Tetragonal Sc3InYN5 from first principles

This crystal was built from Sc3InAlN5 (I4mm; itself made from ScN by substitution) by replacing Al by Y.

How was it computed?
VASP relaxed the cell in PBEsol, with PBE PAW potentials (N, Sc_sv, Y_sv, In_d), a 520 eV cutoff, Gaussian smearing of 0.02 eV. That geometry also served for mBJ (VASP). A copy was also relaxed with the machine-learned potential PET-OMAD-S.

Computing times, on virtual CPUs of a shared server
Method | k-points | One run
PBEsol (VASP) | 7×7×7 | 3.5 min on 1 CPU
mBJ (VASP) | 7×7×7 | 21 min on 2 CPUs
PET-OMAD-S | n/a | under 1 s on 1 CPU
One run is the wall time to compute the 10-atom cell from scratch, at fixed geometry with those k-points, plus any analysis of its bands, orbitals and charges, which differs between methods.

Where are the atoms?
The crystal is tetragonal (I4mm). Its primitive cell in POSCAR format:
Sc3InYN5
1.0
0 -3.2588 0
-3.2588 0 0
1.6294 -1.6294 -11.4638
N Y Sc In
5 1 3 1
Direct
0.9009 0.0991 0.1982
0.2986 0.7014 0.4028
0.6991 0.3009 0.6018
0.0977 0.9023 0.8046
0.5046 0.4954 0.9909
0.4007 0.5993 0.1987
0.0035 0.9965 0.993
0.7968 0.2032 0.4065
0.5997 0.4003 0.8006
0.1986 0.8014 0.6029

What does the calculation predict?
Property | Method and value
Band gap (eV) | PBEsol gives 0.09, mBJ gives 1.11
Formation energy (eV/atom) | PBEsol gives −1.536, PET-OMAD-S gives −1.539
Volume per atom (Å³) | PBEsol gives 12.17, PET-OMAD-S gives 12.12
Bulk modulus (GPa) | PET-OMAD-S gives 183
Harmonic-mean electron mass (m_e) | mBJ gives 0.381
Harmonic-mean hole mass (m_e) | mBJ gives 0.43

The PBEsol gap is so narrow that the bands may be crossed or inverted.

What is known of its stability?
At 0 K, PET-OMAD-S finds no imaginary vibration in a supercell of 40 atoms.